Relaxed structures: Hf4ZrS8Te2

In a sheet of Hf4ZrS8Te2, one S atom in 24 (site 2 of 4) was replaced by P or Cl. All runs used one cell of 45 atoms, in which the atoms and the in-plane lattice relaxed.

A sheet of Hf4ZrS8Te2, relaxed in r2SCAN (our DFT code):
45
Lattice="1.2814 -11.1132 0 15.3116 7.396 0 0 0 16.4865" pbc="T T F"
Te 9.36 -4.551 6.215
Te 8.933 -0.847 6.215
Te 8.506 2.858 6.215
S 6.291 -6.782 6.725
S 5.864 -3.077 6.725
S 5.437 0.627 6.725
S 3.325 -9.001 6.873
S 2.898 -5.296 6.873
S 12.452 -2.318 6.912
S 2.47 -1.592 6.873
S 12.025 1.387 6.912
S 11.598 5.091 6.912
S 15.733 -3.816 7.037
S 15.306 -0.112 7.037
S 14.879 3.592 7.037
Hf 7.16 -4.805 8.096
Hf 6.733 -1.101 8.096
Hf 6.306 2.604 8.096
Zr 4.238 -7.019 8.243
Hf 10.645 -6.28 8.154
Zr 3.811 -3.314 8.243
Hf 10.218 -2.576 8.154
Zr 3.384 0.39 8.243
Hf 9.791 1.129 8.154
Hf 13.57 -4.066 8.333
Hf 13.143 -0.361 8.333
Hf 12.716 3.343 8.333
Hf 1.316 -9.232 8.39
Hf 0.889 -5.528 8.39
Hf 0.462 -1.824 8.39
S 8.482 -6.529 9.449
S 8.054 -2.825 9.449
S 7.627 0.879 9.449
S 5.579 -8.741 9.613
S 5.152 -5.036 9.613
S 11.336 -4.323 9.574
S 4.724 -1.332 9.613
S 10.909 -0.619 9.574
S 10.482 3.085 9.574
S 2.185 -7.255 9.761
S 1.758 -3.551 9.761
S 1.331 0.153 9.761
Te 14.428 -2.09 10.272
Te 14.001 1.614 10.272
Te 13.573 5.319 10.272

A sheet of Hf4ZrS8Te2, relaxed in PBEsol (our DFT code):
45
Lattice="1.2486 -10.8284 0 15.0981 7.2271 0 0 0 16.4865" pbc="T T F"
Te 9.206 -4.425 6.239
Te 8.79 -0.815 6.239
Te 8.374 2.794 6.239
S 6.211 -6.599 6.738
S 5.795 -2.989 6.738
S 5.378 0.62 6.738
S 3.282 -8.765 6.818
S 2.866 -5.156 6.818
S 2.45 -1.546 6.818
S 12.223 -2.248 6.865
S 11.807 1.361 6.865
S 11.391 4.971 6.865
S 15.492 -3.7 6.956
S 15.076 -0.09 6.956
S 14.66 3.519 6.956
Zr 4.167 -6.834 8.243
Hf 10.478 -6.107 8.214
Hf 7.029 -4.676 8.162
Zr 3.751 -3.225 8.243
Hf 10.061 -2.497 8.214
Hf 6.613 -1.066 8.162
Zr 3.335 0.385 8.243
Hf 9.645 1.112 8.214
Hf 6.196 2.543 8.162
Hf 1.306 -8.993 8.324
Hf 0.89 -5.384 8.324
Hf 13.372 -3.944 8.272
Hf 0.474 -1.774 8.324
Hf 12.955 -0.335 8.272
Hf 12.539 3.275 8.272
S 8.357 -6.351 9.53
S 7.94 -2.742 9.53
S 7.524 0.868 9.53
S 11.21 -4.194 9.621
S 10.794 -0.584 9.621
S 10.377 3.025 9.621
S 5.469 -8.513 9.668
S 2.124 -7.07 9.749
S 5.053 -4.904 9.668
S 1.708 -3.461 9.749
S 4.636 -1.294 9.668
S 1.292 0.149 9.749
Te 14.227 -2.017 10.248
Te 13.811 1.592 10.248
Te 13.395 5.202 10.248

A sheet of Hf4ZrS8Te2, relaxed in optPBE-vdW (VASP):
45
Lattice="1.2804 -11.1048 0 15.3231 7.3931 0 0 0 16.4865" pbc="T T F"
Te 9.363 -4.547 6.199
Te 8.936 -0.845 6.199
Te 8.509 2.857 6.199
S 6.301 -6.775 6.712
S 5.874 -3.074 6.712
S 5.447 0.628 6.712
S 3.331 -8.993 6.843
S 2.904 -5.291 6.843
S 2.477 -1.59 6.843
S 12.447 -2.316 6.883
S 12.02 1.386 6.883
S 11.594 5.088 6.883
S 15.744 -3.811 6.999
S 15.317 -0.109 6.999
S 14.891 3.592 6.999
Hf 7.159 -4.801 8.113
Hf 6.733 -1.099 8.113
Hf 6.306 2.602 8.113
Zr 4.24 -7.013 8.243
Hf 10.648 -6.274 8.174
Zr 3.813 -3.311 8.243
Hf 10.222 -2.572 8.174
Zr 3.386 0.39 8.243
Hf 9.795 1.129 8.174
Hf 13.581 -4.06 8.312
Hf 13.154 -0.359 8.312
Hf 12.727 3.343 8.312
Hf 1.32 -9.225 8.374
Hf 0.893 -5.523 8.374
Hf 0.467 -1.822 8.374
S 8.485 -6.523 9.487
S 8.059 -2.822 9.487
S 7.632 0.88 9.487
S 5.575 -8.734 9.644
S 5.149 -5.033 9.644
S 11.355 -4.317 9.604
S 4.722 -1.331 9.644
S 10.929 -0.615 9.604
S 10.502 3.086 9.604
S 2.179 -7.25 9.774
S 1.752 -3.549 9.774
S 1.325 0.153 9.774
Te 14.44 -2.086 10.288
Te 14.013 1.616 10.288
Te 13.586 5.317 10.288

P substituting for S (site 2 of 4) in a sheet of Hf4ZrS8Te2, 1 in 24, relaxed in r2SCAN (our DFT code):
45
Lattice="1.2673 -10.9905 0 15.4165 7.3459 0 0 0 16.4865" pbc="T T F"
Te 9.403 -4.477 6.232
Te 8.983 -0.828 6.232
Te 8.572 2.844 6.22
P 3.325 -8.897 6.738
S 6.361 -6.678 6.721
S 5.519 0.623 6.721
S 2.897 -5.191 6.843
S 5.897 -3.032 6.763
S 2.485 -1.612 6.843
S 12.503 -2.271 6.925
S 12.077 1.392 6.923
S 11.655 5.057 6.923
S 15.783 -3.771 7.007
S 15.356 -0.063 7.007
S 14.943 3.579 7.021
Zr 4.213 -6.999 8.141
Zr 3.355 0.447 8.141
Hf 6.31 2.584 8.125
Hf 10.695 -6.189 8.208
Hf 7.144 -4.752 8.166
Hf 10.264 -2.529 8.215
Hf 6.72 -1.074 8.166
Hf 9.851 1.133 8.208
Hf 1.373 -9.122 8.291
Hf 0.923 -5.468 8.34
Hf 13.654 -3.988 8.321
Zr 3.841 -3.269 8.301
Hf 0.499 -1.792 8.34
Hf 13.233 -0.336 8.321
Hf 12.803 3.332 8.317
S 8.534 -6.45 9.482
S 8.114 -2.777 9.491
S 7.687 0.896 9.482
S 5.586 -8.636 9.599
S 5.162 -4.993 9.638
S 11.413 -4.255 9.61
S 4.735 -1.29 9.638
S 10.991 -0.586 9.61
S 10.568 3.075 9.608
S 2.18 -7.167 9.722
S 1.337 0.148 9.722
S 1.741 -3.511 9.757
Te 14.541 -2.036 10.285
Te 14.106 1.627 10.293
Te 13.684 5.289 10.293

P substituting for S (site 2 of 4) in a sheet of Hf4ZrS8Te2, 1 in 24, relaxed in PBEsol (our DFT code):
45
Lattice="1.2451 -10.7983 0 15.1727 7.2204 0 0 0 16.4865" pbc="T T F"
Te 8.418 2.794 6.245
Te 9.235 -4.398 6.257
Te 8.821 -0.815 6.257
P 3.291 -8.739 6.712
S 6.276 -6.559 6.737
S 5.449 0.616 6.737
S 2.87 -5.098 6.812
S 5.818 -2.976 6.779
S 2.465 -1.581 6.812
S 15.53 -3.701 6.943
S 12.279 -2.231 6.892
S 15.11 -0.061 6.943
S 11.861 1.366 6.888
S 11.445 4.968 6.888
S 14.703 3.519 6.956
Hf 1.343 -8.963 8.25
Zr 4.15 -6.867 8.151
Hf 10.525 -6.078 8.233
Hf 7.03 -4.669 8.211
Hf 10.099 -2.483 8.241
Hf 6.613 -1.053 8.211
Zr 3.308 0.432 8.151
Hf 9.695 1.115 8.233
Hf 6.212 2.54 8.176
Hf 0.904 -5.374 8.293
Hf 13.437 -3.916 8.29
Zr 3.774 -3.212 8.3
Hf 0.488 -1.76 8.293
Hf 13.024 -0.328 8.29
Hf 12.601 3.277 8.285
S 8.403 -6.335 9.544
S 7.571 0.882 9.544
S 5.477 -8.487 9.636
S 11.259 -4.175 9.637
S 7.988 -2.726 9.553
S 10.844 -0.571 9.637
S 10.427 3.026 9.635
S 2.125 -7.043 9.712
S 5.056 -4.914 9.671
S 1.692 -3.452 9.743
S 4.635 -1.263 9.671
S 1.296 0.143 9.712
Te 14.332 -1.995 10.256
Te 13.898 1.604 10.263
Te 13.483 5.2 10.263

P substituting for S (site 2 of 4) in a sheet of Hf4ZrS8Te2, 1 in 24, relaxed in optPBE-vdW (VASP):
45
Lattice="1.2684 -11.0006 0 15.426 7.3521 0 0 0 16.4865" pbc="T T F"
Te 9.407 -4.481 6.215
Te 8.986 -0.83 6.215
Te 8.574 2.846 6.202
P 3.331 -8.905 6.707
S 6.37 -6.683 6.705
S 5.528 0.623 6.705
S 2.904 -5.194 6.819
S 5.902 -3.035 6.751
S 2.492 -1.615 6.819
S 12.504 -2.274 6.901
S 12.077 1.392 6.898
S 11.654 5.06 6.898
S 15.796 -3.774 6.975
S 15.368 -0.064 6.975
S 14.955 3.582 6.991
Zr 4.216 -7.005 8.135
Zr 3.357 0.447 8.135
Hf 6.312 2.586 8.137
Hf 10.701 -6.195 8.219
Hf 7.146 -4.757 8.177
Hf 10.268 -2.532 8.226
Hf 6.722 -1.075 8.177
Hf 9.856 1.134 8.219
Hf 1.373 -9.131 8.28
Hf 0.926 -5.474 8.329
Hf 13.664 -3.992 8.311
Zr 3.844 -3.272 8.309
Hf 0.501 -1.793 8.329
Hf 13.243 -0.337 8.311
Hf 12.813 3.335 8.306
S 8.537 -6.457 9.513
S 8.117 -2.78 9.522
S 7.689 0.896 9.513
S 5.583 -8.645 9.622
S 11.429 -4.258 9.634
S 11.006 -0.586 9.634
S 10.583 3.078 9.632
S 2.18 -7.175 9.736
S 5.16 -5.002 9.665
S 4.731 -1.289 9.665
S 1.335 0.149 9.736
S 1.737 -3.515 9.773
Te 14.556 -2.037 10.303
Te 14.118 1.629 10.31
Te 13.695 5.294 10.31

P substituting for S (site 2 of 4) in a sheet of Hf4ZrS8Te2, 1 in 24, relaxed in HSE06 (our DFT code):
45
Lattice="1.2649 -10.9702 0 15.3955 7.3332 0 0 0 16.4865" pbc="T T F"
Te 9.386 -4.468 6.242
Te 8.966 -0.827 6.242
Te 8.557 2.839 6.228
P 3.33 -8.879 6.731
S 6.349 -6.665 6.724
S 5.509 0.621 6.724
S 2.904 -5.18 6.84
S 5.886 -3.027 6.768
S 2.492 -1.609 6.84
S 12.479 -2.266 6.92
S 12.054 1.389 6.917
S 11.632 5.047 6.917
S 15.761 -3.763 6.992
S 15.334 -0.062 6.992
S 14.923 3.573 7.006
Zr 4.206 -6.988 8.14
Zr 3.349 0.449 8.14
Hf 6.299 2.579 8.131
Hf 10.678 -6.177 8.215
Hf 7.131 -4.744 8.174
Hf 10.248 -2.524 8.223
Hf 6.708 -1.071 8.174
Hf 9.835 1.131 8.215
Hf 1.374 -9.105 8.282
Hf 0.923 -5.458 8.33
Hf 13.637 -3.98 8.317
Zr 3.834 -3.263 8.3
Hf 0.5 -1.788 8.33
Hf 13.217 -0.334 8.317
Hf 12.787 3.327 8.312
S 8.52 -6.439 9.496
S 8.101 -2.771 9.507
S 7.674 0.895 9.496
S 5.568 -8.621 9.599
S 5.142 -4.987 9.638
S 11.405 -4.246 9.619
S 4.715 -1.287 9.638
S 10.983 -0.584 9.619
S 10.561 3.07 9.617
S 2.18 -7.153 9.716
S 1.338 0.148 9.716
S 1.741 -3.505 9.751
Te 14.529 -2.03 10.278
Te 14.093 1.626 10.286
Te 13.672 5.281 10.286

Cl substituting for S (site 2 of 4) in a sheet of Hf4ZrS8Te2, 1 in 24, relaxed in r2SCAN (our DFT code):
45
Lattice="1.2795 -11.0969 0 15.2827 7.3844 0 0 0 16.4865" pbc="T T F"
Te 9.344 -4.552 6.176
Te 8.916 -0.839 6.176
Te 8.474 2.851 6.191
S 6.24 -6.778 6.73
S 5.851 -3.074 6.693
S 5.386 0.622 6.73
Cl 3.305 -8.989 6.871
S 2.901 -5.316 6.88
S 12.432 -2.315 6.881
S 2.467 -1.561 6.88
S 12.008 1.389 6.877
S 11.582 5.079 6.877
S 14.874 3.589 7.043
S 15.723 -3.786 7.061
S 15.302 -0.133 7.061
Hf 10.615 -6.281 8.129
Hf 7.171 -4.781 8.054
Hf 10.21 -2.571 8.12
Hf 6.748 -1.111 8.054
Hf 9.76 1.134 8.129
Hf 6.276 2.598 8.096
Zr 3.792 -3.311 8.203
Hf 13.527 -4.084 8.304
Hf 13.096 -0.343 8.304
Hf 12.696 3.338 8.317
Zr 4.289 -6.89 8.353
Hf 0.893 -5.518 8.417
Hf 0.467 -1.822 8.417
Zr 3.461 0.287 8.353
Hf 1.204 -9.232 8.51
S 8.466 -6.513 9.431
S 8.041 -2.821 9.425
S 7.614 0.871 9.431
S 5.568 -8.728 9.632
S 11.309 -4.318 9.554
S 10.883 -0.62 9.554
S 10.458 3.08 9.554
S 5.18 -4.989 9.657
S 4.762 -1.361 9.657
S 2.193 -7.261 9.777
S 1.769 -3.544 9.777
S 1.336 0.172 9.777
Te 14.345 -2.094 10.295
Te 13.953 1.609 10.269
Te 13.527 5.308 10.269

Cl substituting for S (site 2 of 4) in a sheet of Hf4ZrS8Te2, 1 in 24, relaxed in PBEsol (our DFT code):
45
Lattice="1.2514 -10.8531 0 15.0448 7.2334 0 0 0 16.4865" pbc="T T F"
Te 9.182 -4.448 6.193
Te 8.763 -0.814 6.193
Te 8.328 2.793 6.208
S 6.151 -6.626 6.738
S 5.772 -3 6.697
S 5.316 0.616 6.738
Cl 3.261 -8.788 6.845
S 2.869 -5.199 6.841
S 12.197 -2.259 6.838
S 2.445 -1.52 6.841
S 11.786 1.363 6.835
S 11.37 4.973 6.835
S 15.47 -3.69 6.994
S 15.058 -0.121 6.994
S 14.64 3.521 6.974
Hf 7.042 -4.672 8.104
Hf 6.628 -1.083 8.104
Hf 6.171 2.544 8.145
Hf 10.441 -6.134 8.172
Zr 3.735 -3.235 8.207
Hf 10.043 -2.508 8.165
Hf 9.605 1.114 8.172
Zr 4.21 -6.749 8.347
Hf 13.313 -3.981 8.259
Hf 12.892 -0.329 8.259
Zr 3.398 0.295 8.347
Hf 12.499 3.274 8.268
Hf 0.885 -5.394 8.368
Hf 0.468 -1.781 8.368
Hf 1.192 -9.027 8.467
S 8.332 -6.363 9.5
S 7.913 -2.753 9.494
S 7.499 0.857 9.5
S 11.157 -4.211 9.593
S 10.74 -0.595 9.593
S 10.326 3.024 9.591
S 5.461 -8.535 9.678
S 5.079 -4.876 9.693
S 4.67 -1.332 9.693
S 2.136 -7.097 9.776
S 1.725 -3.467 9.771
S 1.299 0.162 9.776
Te 13.741 1.585 10.247
Te 13.324 5.201 10.247
Te 14.116 -2.038 10.276

Cl substituting for S (site 2 of 4) in a sheet of Hf4ZrS8Te2, 1 in 24, relaxed in optPBE-vdW (VASP):
45
Lattice="1.2805 -11.1052 0 15.2891 7.3893 0 0 0 16.4865" pbc="T T F"
Te 9.347 -4.556 6.154
Te 8.918 -0.84 6.154
Te 8.476 2.853 6.17
S 6.245 -6.784 6.716
S 5.858 -3.075 6.675
S 5.391 0.624 6.716
S 12.006 1.389 6.849
S 11.58 5.081 6.849
Cl 3.31 -8.996 6.852
S 2.907 -5.322 6.857
S 12.429 -2.318 6.853
S 2.473 -1.56 6.857
S 15.733 -3.788 7.032
S 15.311 -0.134 7.032
S 14.883 3.592 7.012
Hf 10.617 -6.287 8.141
Hf 7.177 -4.783 8.059
Hf 10.215 -2.573 8.133
Hf 6.754 -1.112 8.059
Hf 9.761 1.135 8.141
Hf 6.277 2.599 8.104
Zr 3.793 -3.314 8.199
Hf 13.535 -4.089 8.287
Hf 13.103 -0.341 8.287
Hf 12.704 3.34 8.302
Zr 4.293 -6.893 8.36
Hf 0.894 -5.521 8.41
Hf 0.467 -1.824 8.41
Zr 3.465 0.286 8.36
Hf 1.202 -9.239 8.509
S 8.469 -6.518 9.462
S 8.042 -2.824 9.455
S 7.617 0.871 9.462
S 11.321 -4.321 9.578
S 10.895 -0.62 9.578
S 10.469 3.083 9.578
S 5.569 -8.735 9.659
S 5.18 -4.99 9.682
S 4.762 -1.366 9.682
S 2.189 -7.265 9.796
S 1.767 -3.547 9.793
S 1.332 0.169 9.796
Te 14.348 -2.097 10.314
Te 13.958 1.61 10.287
Te 13.531 5.311 10.287

Cl substituting for S (site 2 of 4) in a sheet of Hf4ZrS8Te2, 1 in 24, relaxed in HSE06 (our DFT code):
45
Lattice="1.278 -11.0838 0 15.2563 7.3747 0 0 0 16.4865" pbc="T T F"
Te 9.326 -4.547 6.179
Te 8.899 -0.839 6.179
Te 8.456 2.847 6.196
S 6.223 -6.771 6.734
S 5.836 -3.071 6.695
S 5.371 0.62 6.734
Cl 3.308 -8.978 6.873
S 2.906 -5.308 6.882
S 12.407 -2.313 6.873
S 2.473 -1.559 6.882
S 11.984 1.386 6.87
S 11.559 5.072 6.87
S 14.852 3.584 7.033
S 15.7 -3.782 7.05
S 15.279 -0.133 7.05
Hf 10.596 -6.274 8.13
Hf 7.159 -4.775 8.058
Hf 10.191 -2.569 8.12
Hf 6.737 -1.11 8.058
Hf 9.742 1.131 8.13
Hf 6.265 2.594 8.102
Zr 3.788 -3.307 8.206
Hf 13.505 -4.079 8.301
Hf 13.075 -0.344 8.301
Hf 12.676 3.333 8.315
Zr 4.283 -6.878 8.353
Hf 0.892 -5.51 8.413
Hf 0.467 -1.82 8.413
Zr 3.457 0.283 8.353
Hf 1.204 -9.221 8.503
S 8.449 -6.506 9.442
S 8.024 -2.818 9.435
S 7.599 0.869 9.442
S 5.549 -8.719 9.631
S 11.293 -4.312 9.559
S 10.867 -0.62 9.559
S 10.443 3.076 9.56
S 5.164 -4.983 9.661
S 4.746 -1.361 9.661
S 2.194 -7.252 9.773
S 1.772 -3.539 9.775
S 1.338 0.171 9.773
Te 14.321 -2.092 10.29
Te 13.931 1.606 10.263
Te 13.505 5.301 10.263
